Relaxed structures: CdIn2GeO6

Hydrostatic pressure was applied to CdIn2GeO6. The atoms and the lattice relaxed at each pressure.

CdIn2GeO6 (P-6m2), unstable to distortion according to a learned potential, relaxed in LAK (VASP):
{"group": "P-6m2", "cell": {"a": 3.526, "c": 12.549}, "sites": [["Cd", "1c", "1/3", "2/3", 0], ["Ge", "1f", "2/3", "1/3", 0.5], ["In", "2g", 0, 0, 0.2569], ["O", "1a", 0, 0, 0], ["O", "1b", 0, 0, 0.5], ["O", "2h", "1/3", "2/3", 0.2024], ["O", "2i", "2/3", "1/3", 0.3584]]}

CdIn2GeO6 (P-6m2), at 5 GPa, relaxed in PBE (VASP):
{"group": "P-6m2", "cell": {"a": 3.504, "c": 12.332}, "sites": [["Cd", "1c", "1/3", "2/3", 0], ["Ge", "1f", "2/3", "1/3", 0.5], ["In", "2g", 0, 0, 0.2539], ["O", "1a", 0, 0, 0], ["O", "1b", 0, 0, 0.5], ["O", "2h", "1/3", "2/3", 0.1975], ["O", "2i", "2/3", "1/3", 0.3549]]}

CdIn2GeO6 (P-6m2), at 10 GPa, relaxed in PBE (VASP):
{"group": "P-6m2", "cell": {"a": 3.482, "c": 12.071}, "sites": [["Cd", "1c", "1/3", "2/3", 0], ["Ge", "1f", "2/3", "1/3", 0.5], ["In", "2g", 0, 0, 0.2515], ["O", "1a", 0, 0, 0], ["O", "1b", 0, 0, 0.5], ["O", "2h", "1/3", "2/3", 0.1957], ["O", "2i", "2/3", "1/3", 0.3527]]}

CdIn2GeO6 (P-6m2), at 15 GPa, relaxed in PBE (VASP) (doubtful):
{"group": "P-6m2", "cell": {"a": 3.461, "c": 11.867}, "sites": [["Cd", "1c", "1/3", "2/3", 0], ["Ge", "1f", "2/3", "1/3", 0.5], ["In", "2g", 0, 0, 0.2498], ["O", "1a", 0, 0, 0], ["O", "1b", 0, 0, 0.5], ["O", "2h", "1/3", "2/3", 0.1947], ["O", "2i", "2/3", "1/3", 0.3511]]}

CdIn2GeO6 (P-6m2), at 15 GPa, relaxed in LAK (VASP):
{"group": "P-6m2", "cell": {"a": 3.466, "c": 11.8}, "sites": [["Cd", "1c", "1/3", "2/3", 0], ["Ge", "1f", "2/3", "1/3", 0.5], ["In", "2g", 0, 0, 0.2493], ["O", "1a", 0, 0, 0], ["O", "1b", 0, 0, 0.5], ["O", "2h", "1/3", "2/3", 0.1966], ["O", "2i", "2/3", "1/3", 0.3519]]}
